Relaxed structures: Hf3WC4

One point defect at a time was put into Hf3WC4: C vacancy (next to 6 Hf); W vacancy. The perfect cell has 32 atoms. Its lattice was held, and the atoms relaxed.

A neutral C vacancy (next to 6 Hf) in Hf3WC4 (R-3m), 32-atom cell, relaxed in PBE (GPAW):
{"group": "R3m", "cell": {"a": 6.473, "c": 31.702}, "sites": [["C", "3a", 0, 0, 0.3735], ["C", "3a", 0, 0, 0.6303], ["C", "3a", 0, 0, 0.8754], ["C", "9b", 0.0008, 0.5004, 0.876], ["C", "9b", 0.1671, 0.3342, 0.9617], ["C", "9b", 0.1672, 0.3345, 0.4572], ["C", "9b", 0.1676, 0.3352, 0.7043], ["Hf", "3a", 0, 0, 0.2508], ["Hf", "3a", 0, 0, 0.4995], ["Hf", "3a", 0, 0, 0.7478], ["Hf", "9b", 0.0018, 0.5009, 0.2529], ["Hf", "9b", 0.0084, 0.5042, 0.5013], ["Hf", "9b", 0.171, 0.3419, 0.0797], ["W", "3a", 0, 0, 0.0014], ["W", "9b", 0.0149, 0.5074, 0.0001]]}

A neutral W vacancy in Hf3WC4 (R-3m), 32-atom cell, relaxed in PBE (GPAW):
{"group": "R-3m", "cell": {"a": 6.473, "c": 31.702}, "sites": [["C", "6c", 0, 0, 0.123], ["C", "6c", 0, 0, 0.3714], ["C", "18h", 0.0012, 0.5006, 0.1238], ["C", "18h", 0.0153, 0.5077, 0.3714], ["Hf", "3b", 0, 0, 0.5], ["Hf", "6c", 0, 0, 0.2503], ["Hf", "9d", 0, 0.5, 0.5], ["Hf", "18h", 0.0033, 0.5017, 0.7463], ["W", "9e", 0, 0.5, 0]]}
